Relaxed structures: RbCrSe2

In RbCrSe2, every Se atom was replaced by S or Te. Each began in the structure of RbCrSe2, and the atoms and the lattice relaxed within its symmetry.

RbCrSe2 (C2/c), spin-polarized, relaxed in r2SCAN (VASP):
{"group": "C2/c", "cell": {"a": 7.496, "b": 12.057, "c": 6.1, "beta": 113.93}, "sites": [["Cr", "4e", 0, 0.4889, 0.25], ["Rb", "4e", 0, 0.1425, 0.75], ["Se", "8f", 0.1911, 0.395, 0.6139]]}

RbCrSe2 (C2/c), spin-polarized, relaxed in HSE06 (VASP) (doubtful: it relaxed to a cell whose proportions differ from the given one's by over 8%):
{"group": "C2/c", "cell": {"a": 8.146, "b": 11.66, "c": 6.402, "beta": 117.97}, "sites": [["Cr", "4e", 0, 0.4854, 0.75], ["Rb", "4e", 0, 0.1403, 0.25], ["Se", "8f", 0.1849, 0.3982, 0.1328]]}

RbCrS2 (C2/c), spin-polarized, relaxed in PBEsol (VASP):
{"group": "C2/c", "cell": {"a": 7.001, "b": 11.639, "c": 5.423, "beta": 112.43}, "sites": [["Cr", "4e", 0, 0.4986, 0.25], ["Rb", "4e", 0, 0.1476, 0.75], ["S", "8f", 0.187, 0.3974, 0.5953]]}

RbCrS2 (C2/c), spin-polarized, relaxed in HSE06 (VASP) (doubtful: it relaxed to a cell whose proportions differ from the given one's by over 8%):
{"group": "C2/c", "cell": {"a": 7.796, "b": 11.374, "c": 6.036, "beta": 117.15}, "sites": [["Cr", "4e", 0, 0.4873, 0.75], ["Rb", "4e", 0, 0.143, 0.25], ["S", "8f", 0.1797, 0.4012, 0.1261]]}

RbCrTe2 (C2/c), spin-polarized, relaxed in PBEsol (VASP) (doubtful: it relaxed to a cell whose proportions differ from the given one's by over 8%):
{"group": "C2/c", "cell": {"a": 7.579, "b": 12.856, "c": 6.099, "beta": 114.06}, "sites": [["Cr", "4e", 0, 0.499, 0.25], ["Rb", "4e", 0, 0.1392, 0.25], ["Te", "8f", 0.2006, 0.3863, 0.0991]]}

RbCrS2 (C2/c), held on the lattice of RbCrSe2, spin-polarized, relaxed in r2SCAN (VASP):
{"group": "C2/c", "cell": {"a": 7.501, "b": 12.054, "c": 6.101, "beta": 113.97}, "sites": [["Cr", "4e", 0, 0.4913, 0.25], ["Rb", "4e", 0, 0.1443, 0.75], ["S", "8f", 0.1773, 0.4044, 0.6037]]}

RbCrS2 (C2/c), held on the lattice of RbCrSe2, spin-polarized, relaxed in PBEsol (VASP):
{"group": "C2/c", "cell": {"a": 7.249, "b": 12.065, "c": 5.663, "beta": 112.84}, "sites": [["Cr", "4e", 0, 0.4981, 0.25], ["Rb", "4e", 0, 0.1454, 0.75], ["S", "8f", 0.1798, 0.4025, 0.5936]]}

RbCrS2 (C2/c), held on the lattice of RbCrSe2, spin-polarized, relaxed in HSE06 (VASP) (doubtful: it relaxed to a cell whose proportions differ from the given one's by over 8%):
{"group": "C2/c", "cell": {"a": 8.149, "b": 11.652, "c": 6.408, "beta": 118.0}, "sites": [["Cr", "4e", 0, 0.4869, 0.75], ["Rb", "4e", 0, 0.1429, 0.25], ["S", "8f", 0.1708, 0.4077, 0.1227]]}
